Relaxed structures: AgCuCdGeSe4

In AgCuCdGeSe4, one Ag atom in 4 was replaced by Ni, Zn or Au. All runs used one cell of 32 atoms, in which the atoms and the lattice relaxed.

AgCuCdGeSe4 (I-4), relaxed in r2SCAN+rVV10:
{"group": "I-4", "cell": {"a": 5.866, "c": 11.29}, "sites": [["Ag", "2a", 0, 0, 0], ["Cd", "2d", 0, 0.5, 0.75], ["Cu", "2b", 0, 0, 0.5], ["Ge", "2c", 0, 0.5, 0.25], ["Se", "8g", 0.2132, 0.2545, 0.3778]]}

AgCuCdGeSe4 (I-4), relaxed in HSE06:
{"group": "I-4", "cell": {"a": 5.882, "c": 11.539}, "sites": [["Ag", "2a", 0, 0, 0], ["Cd", "2d", 0, 0.5, 0.75], ["Cu", "2b", 0, 0, 0.5], ["Ge", "2c", 0, 0.5, 0.25], ["Se", "8g", 0.2134, 0.2573, 0.3752]]}

AgCuCdGeSe4 (I-4), relaxed in r2SCAN0:
{"group": "I-4", "cell": {"a": 5.847, "c": 11.471}, "sites": [["Ag", "2a", 0, 0, 0], ["Cd", "2d", 0, 0.5, 0.75], ["Cu", "2b", 0, 0, 0.5], ["Ge", "2c", 0, 0.5, 0.25], ["Se", "8g", 0.2125, 0.2574, 0.3747]]}

Ni substituting for Ag in AgCuCdGeSe4 (I-4), 1 in 4, spin-polarized, relaxed in r2SCAN:
{"group": "I-4", "cell": {"a": 8.317, "c": 22.421}, "sites": [["Ag", "2b", 0, 0, 0.5], ["Ag", "2c", 0, 0.5, 0.25], ["Ag", "2d", 0, 0.5, 0.75], ["Cd", "8g", 0.2457, 0.2464, 0.8771], ["Cu", "4e", 0, 0, 0.2535], ["Cu", "4f", 0, 0.5, 0.5021], ["Ge", "8g", 0.246, 0.2477, 0.1228], ["Ni", "2a", 0, 0, 0], ["Se", "8g", 0.0196, 0.7325, 0.4395], ["Se", "8g", 0.0204, 0.7508, 0.9457], ["Se", "8g", 0.0205, 0.2378, 0.6857], ["Se", "8g", 0.0206, 0.2315, 0.1894]]}

Ni substituting for Ag in AgCuCdGeSe4 (I-4), 1 in 4, spin-polarized, relaxed in PBEsol:
{"group": "I-4", "cell": {"a": 8.2, "c": 22.482}, "sites": [["Ag", "2b", 0, 0, 0.5], ["Ag", "2c", 0, 0.5, 0.25], ["Ag", "2d", 0, 0.5, 0.75], ["Cd", "8g", 0.2473, 0.2477, 0.8772], ["Cu", "4e", 0, 0, 0.2526], ["Cu", "4f", 0, 0.5, 0.503], ["Ge", "8g", 0.2455, 0.7535, 0.8768], ["Ni", "2a", 0, 0, 0], ["Se", "8g", 0.0159, 0.7556, 0.9468], ["Se", "8g", 0.0173, 0.2329, 0.1901], ["Se", "8g", 0.0175, 0.2378, 0.6872], ["Se", "8g", 0.0191, 0.733, 0.4404]]}

Ni substituting for Ag in AgCuCdGeSe4 (I-4), 1 in 4, spin-polarized, relaxed in r2SCAN+rVV10:
{"group": "I-4", "cell": {"a": 8.285, "c": 22.236}, "sites": [["Ag", "2b", 0, 0, 0.5], ["Ag", "2c", 0, 0.5, 0.25], ["Ag", "2d", 0, 0.5, 0.75], ["Cd", "8g", 0.2452, 0.2463, 0.8771], ["Cu", "4e", 0, 0, 0.2537], ["Cu", "4f", 0, 0.5, 0.5023], ["Ge", "8g", 0.2459, 0.2477, 0.1227], ["Ni", "2a", 0, 0, 0], ["Se", "8g", 0.019, 0.7324, 0.4396], ["Se", "8g", 0.0202, 0.2381, 0.6858], ["Se", "8g", 0.0203, 0.751, 0.946], ["Se", "8g", 0.0204, 0.2315, 0.1898]]}

Zn substituting for Ag in AgCuCdGeSe4 (I-4), 1 in 4, relaxed in r2SCAN:
{"group": "I-4", "cell": {"a": 8.332, "c": 22.758}, "sites": [["Ag", "2b", 0, 0, 0.5], ["Ag", "2c", 0, 0.5, 0.25], ["Ag", "2d", 0, 0.5, 0.75], ["Cd", "8g", 0.2477, 0.2506, 0.3748], ["Cu", "4e", 0, 0, 0.2533], ["Cu", "4f", 0, 0.5, 0.0001], ["Ge", "8g", 0.2438, 0.2511, 0.1244], ["Se", "8g", 0.0156, 0.7449, 0.9425], ["Se", "8g", 0.0167, 0.2316, 0.19], ["Se", "8g", 0.0183, 0.7338, 0.4393], ["Se", "8g", 0.0213, 0.2376, 0.6868], ["Zn", "2a", 0, 0, 0]]}

Zn substituting for Ag in AgCuCdGeSe4 (I-4), 1 in 4, relaxed in PBEsol:
{"group": "I-4", "cell": {"a": 8.269, "c": 22.55}, "sites": [["Ag", "2b", 0, 0, 0.5], ["Ag", "2c", 0, 0.5, 0.25], ["Ag", "2d", 0, 0.5, 0.75], ["Cd", "8g", 0.2485, 0.2515, 0.3747], ["Cu", "4e", 0, 0, 0.2534], ["Cu", "4f", 0, 0.5, 0.0004], ["Ge", "8g", 0.2444, 0.2516, 0.1246], ["Se", "8g", 0.0139, 0.7437, 0.9429], ["Se", "8g", 0.015, 0.2326, 0.1913], ["Se", "8g", 0.0153, 0.7351, 0.4403], ["Se", "8g", 0.0184, 0.2384, 0.6881], ["Zn", "2a", 0, 0, 0]]}

Zn substituting for Ag in AgCuCdGeSe4 (I-4), 1 in 4, relaxed in r2SCAN+rVV10:
{"group": "I-4", "cell": {"a": 8.297, "c": 22.577}, "sites": [["Ag", "2b", 0, 0, 0.5], ["Ag", "2c", 0, 0.5, 0.25], ["Ag", "2d", 0, 0.5, 0.75], ["Cd", "8g", 0.2479, 0.2507, 0.3746], ["Cu", "4e", 0, 0, 0.2537], ["Cu", "4f", 0, 0.5, 0.5002], ["Ge", "8g", 0.2434, 0.2512, 0.1244], ["Se", "8g", 0.0152, 0.745, 0.9425], ["Se", "8g", 0.0165, 0.2315, 0.1904], ["Se", "8g", 0.0176, 0.7337, 0.4395], ["Se", "8g", 0.0213, 0.2379, 0.6869], ["Zn", "2a", 0, 0, 0]]}

Au substituting for Ag in AgCuCdGeSe4 (I-4), 1 in 4, relaxed in r2SCAN:
{"group": "I-4", "cell": {"a": 8.331, "c": 22.722}, "sites": [["Ag", "2b", 0, 0, 0.5], ["Ag", "2c", 0, 0.5, 0.25], ["Ag", "2d", 0, 0.5, 0.75], ["Au", "2a", 0, 0, 0], ["Cd", "8g", 0.249, 0.7495, 0.1247], ["Cu", "4e", 0, 0, 0.2505], ["Cu", "4f", 0, 0.5, 0.5], ["Ge", "8g", 0.2492, 0.7505, 0.8752], ["Se", "8g", 0.0198, 0.7355, 0.9396], ["Se", "8g", 0.0206, 0.2342, 0.6883], ["Se", "8g", 0.0208, 0.2333, 0.1888], ["Se", "8g", 0.0215, 0.7337, 0.4388]]}

Au substituting for Ag in AgCuCdGeSe4 (I-4), 1 in 4, relaxed in PBEsol:
{"group": "I-4", "cell": {"a": 8.272, "c": 22.517}, "sites": [["Ag", "2b", 0, 0, 0.5], ["Ag", "2c", 0, 0.5, 0.25], ["Ag", "2d", 0, 0.5, 0.75], ["Au", "2a", 0, 0, 0], ["Cd", "8g", 0.2491, 0.2507, 0.3751], ["Cu", "4e", 0, 0, 0.2503], ["Cu", "4f", 0, 0.5, 0.0001], ["Ge", "8g", 0.2491, 0.7504, 0.8751], ["Se", "8g", 0.0173, 0.7359, 0.9405], ["Se", "8g", 0.0184, 0.235, 0.6896], ["Se", "8g", 0.0185, 0.2344, 0.1899], ["Se", "8g", 0.0194, 0.7348, 0.4399]]}

Au substituting for Ag in AgCuCdGeSe4 (I-4), 1 in 4, relaxed in r2SCAN+rVV10:
{"group": "I-4", "cell": {"a": 8.296, "c": 22.543}, "sites": [["Ag", "2b", 0, 0, 0.5], ["Ag", "2c", 0, 0.5, 0.25], ["Ag", "2d", 0, 0.5, 0.75], ["Au", "2a", 0, 0, 0], ["Cd", "8g", 0.249, 0.7494, 0.1248], ["Cu", "4e", 0, 0, 0.2505], ["Cu", "4f", 0, 0.5, 0.5], ["Ge", "8g", 0.2491, 0.7505, 0.8752], ["Se", "8g", 0.0194, 0.7354, 0.9398], ["Se", "8g", 0.0203, 0.2343, 0.6885], ["Se", "8g", 0.0205, 0.2334, 0.189], ["Se", "8g", 0.0213, 0.7338, 0.439]]}

Au substituting for Ag in AgCuCdGeSe4 (I-4), 1 in 4, relaxed in HSE06:
{"group": "I-4", "cell": {"a": 8.316, "c": 23.033}, "sites": [["Ag", "2b", 0, 0, 0.5], ["Ag", "2c", 0, 0.5, 0.25], ["Ag", "2d", 0, 0.5, 0.75], ["Au", "2a", 0, 0, 0], ["Cd", "8g", 0.2491, 0.7496, 0.1247], ["Cu", "4e", 0, 0, 0.2506], ["Cu", "4f", 0, 0.5, 0.5001], ["Ge", "8g", 0.2492, 0.2492, 0.1247], ["Se", "8g", 0.0209, 0.7378, 0.9386], ["Se", "8g", 0.0218, 0.2349, 0.1877], ["Se", "8g", 0.0219, 0.2361, 0.6871], ["Se", "8g", 0.0224, 0.7352, 0.4378]]}

Au substituting for Ag in AgCuCdGeSe4 (I-4), 1 in 4, relaxed in r2SCAN0:
{"group": "I-4", "cell": {"a": 8.268, "c": 22.88}, "sites": [["Ag", "2b", 0, 0, 0.5], ["Ag", "2c", 0, 0.5, 0.25], ["Ag", "2d", 0, 0.5, 0.75], ["Au", "2a", 0, 0, 0], ["Cd", "8g", 0.249, 0.7496, 0.1246], ["Cu", "4e", 0, 0, 0.2507], ["Cu", "4f", 0, 0.5, 0.5002], ["Ge", "8g", 0.2491, 0.2492, 0.1247], ["Se", "8g", 0.0215, 0.7373, 0.9384], ["Se", "8g", 0.0223, 0.2344, 0.1875], ["Se", "8g", 0.0225, 0.2358, 0.6868], ["Se", "8g", 0.023, 0.7348, 0.4376]]}
